Relaxed structures: Mn2HfSnO6

In Mn2HfSnO6, one Mn atom in 8 (6-fold site) was replaced by Ga or In. All runs used one cell of 40 atoms, in which the atoms and the lattice relaxed.

Mn2HfSnO6 (R3), spin-polarized, relaxed in r2SCAN:
{"group": "R3", "cell": {"a": 5.369, "c": 14.239}, "sites": [["Hf", "3a", 0, 0, 0.2159], ["Mn", "3a", 0, 0, 0.4963], ["Mn", "3a", 0, 0, 0.9998], ["O", "9b", 0.0455, 0.3517, 0.7844], ["O", "9b", 0.046, 0.692, 0.2856], ["Sn", "3a", 0, 0, 0.7139]]}

Mn2HfSnO6 (R3), spin-polarized, relaxed in PBEsol:
{"group": "R3", "cell": {"a": 5.341, "c": 14.218}, "sites": [["Hf", "3a", 0, 0, 0.7841], ["Mn", "3a", 0, 0, 0.5028], ["Mn", "3a", 0, 0, 0.9993], ["O", "9b", 0.0197, 0.7077, 0.3815], ["O", "9b", 0.0209, 0.3123, 0.8825], ["Sn", "3a", 0, 0, 0.2859]]}

Ga substituting for Mn (6-fold site) in Mn2HfSnO6 (R3), 1 in 8, spin-polarized, relaxed in r2SCAN:
{"group": "R3", "cell": {"a": 10.73, "c": 14.286}, "sites": [["Ga", "3a", 0, 0, 0.9885], ["Hf", "3a", 0, 0, 0.7787], ["Hf", "9b", 0.0022, 0.5019, 0.7845], ["Mn", "3a", 0, 0, 0.5023], ["Mn", "9b", 0.0011, 0.5026, 0.5044], ["Mn", "9b", 0.0024, 0.5032, 0.9999], ["O", "9b", 0.0204, 0.3422, 0.2142], ["O", "9b", 0.021, 0.1795, 0.716], ["O", "9b", 0.022, 0.8446, 0.2181], ["O", "9b", 0.025, 0.6812, 0.7178], ["O", "9b", 0.1485, 0.1387, 0.8861], ["O", "9b", 0.154, 0.6777, 0.2158], ["O", "9b", 0.1586, 0.0151, 0.3813], ["O", "9b", 0.1678, 0.497, 0.7102], ["Sn", "3a", 0, 0, 0.2862], ["Sn", "9b", 0.1658, 0.3343, 0.6184]]}

Ga substituting for Mn (6-fold site) in Mn2HfSnO6 (R3), 1 in 8, spin-polarized, relaxed in PBEsol:
{"group": "R3", "cell": {"a": 10.673, "c": 14.279}, "sites": [["Ga", "3a", 0, 0, 0.9881], ["Hf", "3a", 0, 0, 0.7785], ["Hf", "9b", 0.0016, 0.5011, 0.7849], ["Mn", "3a", 0, 0, 0.5014], ["Mn", "9b", 0.0011, 0.5029, 0.5031], ["Mn", "9b", 0.0025, 0.504, 0.9994], ["O", "9b", 0.0179, 0.1794, 0.7162], ["O", "9b", 0.0181, 0.3387, 0.2142], ["O", "9b", 0.0202, 0.8412, 0.2185], ["O", "9b", 0.0233, 0.6817, 0.7185], ["O", "9b", 0.1483, 0.1404, 0.8856], ["O", "9b", 0.1577, 0.679, 0.2163], ["O", "9b", 0.1581, 0.0118, 0.3818], ["O", "9b", 0.1679, 0.4974, 0.7105], ["Sn", "3a", 0, 0, 0.2862], ["Sn", "9b", 0.1651, 0.3339, 0.6183]]}

In substituting for Mn (6-fold site) in Mn2HfSnO6 (R3), 1 in 8, spin-polarized, relaxed in r2SCAN:
{"group": "R3", "cell": {"a": 10.81, "c": 14.272}, "sites": [["Hf", "3a", 0, 0, 0.7824], ["Hf", "9b", 0.167, 0.8294, 0.1181], ["In", "3a", 0, 0, 0.0048], ["Mn", "3a", 0, 0, 0.5011], ["Mn", "9b", 0.0012, 0.4997, 0.0007], ["Mn", "9b", 0.1649, 0.3334, 0.8373], ["O", "9b", 0.0214, 0.1743, 0.7142], ["O", "9b", 0.0228, 0.8459, 0.2143], ["O", "9b", 0.0229, 0.6768, 0.714], ["O", "9b", 0.025, 0.3477, 0.2159], ["O", "9b", 0.145, 0.4669, 0.716], ["O", "9b", 0.1551, 0.013, 0.3803], ["O", "9b", 0.1558, 0.6768, 0.2155], ["O", "9b", 0.1581, 0.1437, 0.883], ["Sn", "3a", 0, 0, 0.2836], ["Sn", "9b", 0.0037, 0.5019, 0.2854]]}

In substituting for Mn (6-fold site) in Mn2HfSnO6 (R3), 1 in 8, spin-polarized, relaxed in PBEsol:
{"group": "R3", "cell": {"a": 10.749, "c": 14.29}, "sites": [["Hf", "3a", 0, 0, 0.7805], ["Hf", "9b", 0.1669, 0.829, 0.1186], ["In", "3a", 0, 0, 0.9998], ["Mn", "3a", 0, 0, 0.4999], ["Mn", "9b", 0.002, 0.5012, 0.9997], ["Mn", "9b", 0.1658, 0.3343, 0.8362], ["O", "9b", 0.0179, 0.175, 0.7146], ["O", "9b", 0.021, 0.8422, 0.2153], ["O", "9b", 0.0211, 0.6774, 0.7149], ["O", "9b", 0.0222, 0.3429, 0.2162], ["O", "9b", 0.1513, 0.4731, 0.7172], ["O", "9b", 0.1554, 0.0102, 0.3809], ["O", "9b", 0.1556, 0.1452, 0.8831], ["O", "9b", 0.1599, 0.6788, 0.2161], ["Sn", "3a", 0, 0, 0.2836], ["Sn", "9b", 0.0037, 0.5013, 0.2848]]}
